Computed properties of WPt (P-1)

The starting structure is a calculated one from the Alexandria database (agm002030864).

How was it computed?
We optimised the atoms and lattice with plane-wave r2SCAN in our DFT code, keeping the symmetry. For comparison we relaxed it with PBEsol (our DFT code).

Computing times, on virtual CPUs of a shared AMD EPYC server
Method | k-points | One run
r2SCAN (our DFT code) | 16×9×9 | 2.5 min on 1 CPU
PBEsol (our DFT code) | 16×9×9 | 89 s on 1 CPU
r2SCAN-L (VASP) | 16×9×9 | not given
r2SCAN+SOC (our DFT code) | 16×9×9 | 2.3 min on 4 CPUs
HSE06 (our DFT code) | 13×7×7 | 82 s on 4 CPUs
HSE12s (our DFT code) | 13×7×7 | 82 s on 4 CPUs
One run is the wall time to compute the 4-atom cell from scratch, at fixed geometry with those k-points, plus any analysis of its bands, orbitals and charges, which differs between methods.

The plasma energy is the unscreened one, from the bands' slopes on the Fermi surface, which was sampled on a fine grid of its own, and not on the k-mesh. It is not the plasmon's energy, which is shifted by transitions between bands. Among metals that have been measured, Drude fits to optical data mostly come within 10% of such values for simple and noble metals. They are up to about 40% lower for transition metals and their compounds, and lower still for strongly correlated ones. The mean over directions is a root mean square. Spin-orbit coupling can matter with Pt and W: in tests on metals with 5d elements, it lowered the plasma energy by 5% typically and 17% at most. The resistivity is only the part that phonons cause in a perfect, ordered crystal, by the Boltzmann equation with harmonic phonons and no thermal expansion. In tests, half of 74 compounds measured 1.1 to 2 times r2SCAN's value, or 1.2 to 2.1 times PBEsol's, in part from their defects. A quarter measured more, carbides often several times as much, and a few about a third less than was computed. Spin-orbit coupling is left out, and can matter with Pt or W: in tests with Ta, W, Re, Ir and Pt, leaving it out put the resistivity 4 to 36% low. The mean over directions is the inverse of the mean conductivity, and is near a polycrystal's value.

Where are the atoms?
The crystal is triclinic (P-1). Its primitive cell in POSCAR format:
WPt
1.0
2.7399 -0.0083 0.0949
0.002 4.9328 0.0003
1.3798 2.4009 4.5986
W Pt
2 2
Direct
0.1536 0.285 0.247
0.8464 0.715 0.753
0.3718 0.2084 0.7369
0.6282 0.7916 0.2631

What does the calculation predict?
Property | r2SCAN | PBEsol
Formation energy (eV/atom) | −0.157 | −0.202
Volume per atom (Å³) | 15.38 | 15.15
Resistivity from phonons at 300 K (mean over directions), in μΩ cm | 13.5 | 12.7
Drude plasma energy (mean over directions), in eV | 5.90 | 5.84

It has no band gap in r2SCAN, and the states at the Fermi level are mainly W d and Pt d. It has none in HSE06 or HSE12s either.

What is known of its stability?
At 0 K, r2SCAN finds no imaginary vibration in a supercell of 120 atoms, though PBEsol in the program VASP finds almost no stiffness against one strain.